Crystal record: Na2NiSe2O6 (R-3m)

The starting structure is that of K2MnSe2O6 (R-3m), with Mn replaced by Ni, and K replaced by Na.

VASP relaxed the atoms and the lattice in PBE+U, with PBE PAW potentials (O, Na_pv, Ni_pv, Se), a 520 eV cutoff, Gaussian smearing of 0.05 eV, U = 6.2 eV on Ni d and 4×4×3 k-points along the computed cell's own vectors. r2SCAN was run once at that geometry, with no U, from the same starting spins. The spins are collinear and spin–orbit coupling is left out, so no moment has an orbital part. An atom's moment is the part within a sphere round it, so the atoms' moments needn't add up to the cell's. In a test, such moments on V to Ni lay typically 0.2 to 0.4 μB from measured ordered moments. In a test, a search of spin orders like the one below ended with antiparallel spins for three in four known antiferromagnets, and with parallel ones for seven in eight ferromagnets.

Computing times, on virtual CPUs of a shared Intel Xeon server
Method | k-points | Work | Runs | Total CPU time
PBE+U (VASP) | 4×4×3 | 1 cell of 22 atoms, relaxed | 7 | 1.9 h
r2SCAN (VASP) | 4×4×3 | 1 cell of 22 atoms, fixed geometry | 1 | 47 min
A total includes any relaxation, mostly from another method's geometry, and further runs for band edges, spin states, other properties or references, whose cells and meshes can differ.

A machine-learned potential finds that the relaxed structure, once disturbed, distorts and gains about 18 meV per atom or more. The PBE+U formation energy is against the pure elements, each relaxed by the same method but with no U on Ni. It includes the fitted corrections of Wang et al. (2021) that the Materials Project uses: −0.687 eV for each O and −2.541 eV for each Ni. In a test on known compounds, such values lay typically 0.05 eV per atom from measured enthalpies, and over 0.18 in one case of ten. It doesn't show whether the crystal is stable against other compounds.

Net spin moment of the 22-atom cell: PBE+U gives 0.00 μB, r2SCAN gives 0.00 μB
Formation energy: PBE+U gives −1.548 eV/atom
Volume: PBE+U gives 13.60 Å³ per atom

In PBE+U the state given has antiparallel spins that cancel, and a gap at the computed k-points. Its spins started with sizes of 3 μB on Ni. The cell was doubled to hold this order. The crystal was first relaxed from a start with parallel spins, and two other patterns of signs were then tried at that geometry. The lower lay 5 meV per atom of Ni below the first state, so it was relaxed in its turn and is the one given. The first had parallel spins, with a net moment of 4.00 μB for this cell. So small a difference leaves the true order open. The relaxation kept the symmetry of the atoms and their starting spins. Any distortions of under 0.02 Å were then averaged out.

The crystal is trigonal (R-3m). Its 22-atom cell in fractional coordinates:
a, b, c = 5.496, 6.54, 8.543 Å; α, β, γ = 103.01°, 90°, 90°
O 0.7469 0.2447 0.0042
O 0.5 0.4916 0.2511
O 0.2531 0.2447 0.0042
O 0.2531 0.7553 0.9958
O 0.7469 0.7553 0.9958
O 0.5 0.5084 0.7489
O 0.2469 0.7447 0.5042
O 0 0.9916 0.7511
O 0.7531 0.7447 0.5042
O 0.7531 0.2553 0.4958
O 0.2469 0.2553 0.4958
O 0 0.0084 0.2489
Na 0 0.6242 0.1879
Na 0 0.3758 0.8121
Na 0.5 0.1242 0.6879
Na 0.5 0.8758 0.3121
Ni 0 0 0
Ni 0.5 0.5 0.5
Se 0.5 0.2426 0.1287
Se 0.5 0.7574 0.8713
Se 0 0.7426 0.6287
Se 0 0.2574 0.3713

Spin moments in μB, in the same order of atoms:
PBE+U: 0.02 −0.02 0.02 0.02 0.02 −0.02 −0.02 0.02 −0.02 −0.02 −0.02 0.02 0.00 0.00 0.00 0.00 1.79 −1.79 0.00 0.00 0.00 0.00
r2SCAN: 0.04 −0.04 0.04 0.04 0.04 −0.04 −0.04 0.04 −0.04 −0.04 −0.04 0.04 0.00 0.00 0.00 0.00 1.68 −1.68 0.00 0.00 0.00 0.00